Relaxed structures: TiHf3C3N

One point defect at a time was put into TiHf3C3N: C vacancy (site 2 of 3); N vacancy; Hf vacancy (site 1 of 3). The perfect cell has 32 atoms. Its lattice was held, and the atoms relaxed.

TiHf3C3N (R3m), relaxed in PBE (VASP):
{"group": "R3m", "cell": {"a": 3.228, "c": 31.384}, "sites": [["C", "3a", 0, 0, 0.2506], ["C", "3a", 0, 0, 0.4969], ["C", "3a", 0, 0, 0.7514], ["Hf", "3a", 0, 0, 0.3787], ["Hf", "3a", 0, 0, 0.6238], ["Hf", "3a", 0, 0, 0.8722], ["N", "3a", 0, 0, 0.0009], ["Ti", "3a", 0, 0, 0.1254]]}

A neutral C vacancy (site 2 of 3) in TiHf3C3N (R3m), 32-atom cell, relaxed in PBE (VASP):
{"group": "R3m", "cell": {"a": 6.455, "c": 31.384}, "sites": [["C", "3a", 0, 0, 0.2492], ["C", "3a", 0, 0, 0.752], ["C", "9b", 0.0016, 0.5008, 0.2503], ["C", "9b", 0.1667, 0.3335, 0.8304], ["C", "9b", 0.1677, 0.3355, 0.0855], ["Hf", "3a", 0, 0, 0.3796], ["Hf", "3a", 0, 0, 0.6234], ["Hf", "3a", 0, 0, 0.8723], ["Hf", "9b", 0.0007, 0.5004, 0.6245], ["Hf", "9b", 0.0072, 0.5036, 0.8735], ["Hf", "9b", 0.1677, 0.3353, 0.7109], ["N", "3a", 0, 0, 0.0011], ["N", "9b", 0.1667, 0.3333, 0.3343], ["Ti", "3a", 0, 0, 0.1257], ["Ti", "9b", 0.1754, 0.3509, 0.4572]]}

A neutral N vacancy in TiHf3C3N (R3m), 32-atom cell, relaxed in PBE (VASP):
{"group": "R3m", "cell": {"a": 6.455, "c": 31.384}, "sites": [["C", "3a", 0, 0, 0.2509], ["C", "3a", 0, 0, 0.4968], ["C", "3a", 0, 0, 0.7512], ["C", "9b", 0.0002, 0.5001, 0.4968], ["C", "9b", 0.0007, 0.5003, 0.7513], ["C", "9b", 0.1669, 0.3337, 0.5841], ["Hf", "3a", 0, 0, 0.3783], ["Hf", "3a", 0, 0, 0.6242], ["Hf", "3a", 0, 0, 0.8727], ["Hf", "9b", 0.0069, 0.5035, 0.3791], ["Hf", "9b", 0.1671, 0.3342, 0.2054], ["Hf", "9b", 0.17, 0.34, 0.9567], ["N", "9b", 0.1667, 0.3333, 0.3343], ["Ti", "3a", 0, 0, 0.125], ["Ti", "9b", 0.0015, 0.5008, 0.1257]]}

A neutral Hf vacancy (site 1 of 3) in TiHf3C3N (R3m), 32-atom cell, relaxed in PBE (VASP):
{"group": "R3m", "cell": {"a": 6.455, "c": 31.384}, "sites": [["C", "3a", 0, 0, 0.2496], ["C", "3a", 0, 0, 0.4977], ["C", "3a", 0, 0, 0.7521], ["C", "9b", 0.0001, 0.5001, 0.7511], ["C", "9b", 0.0089, 0.5044, 0.2522], ["C", "9b", 0.1712, 0.3424, 0.8282], ["Hf", "3a", 0, 0, 0.3785], ["Hf", "3a", 0, 0, 0.6248], ["Hf", "9b", 0.0058, 0.5029, 0.6224], ["Hf", "9b", 0.1668, 0.3337, 0.7112], ["Hf", "9b", 0.1673, 0.3345, 0.2061], ["N", "3a", 0, 0, 0.0007], ["N", "9b", 0.0003, 0.5002, 0.0019], ["Ti", "3a", 0, 0, 0.1251], ["Ti", "9b", 0.1709, 0.3418, 0.4599]]}
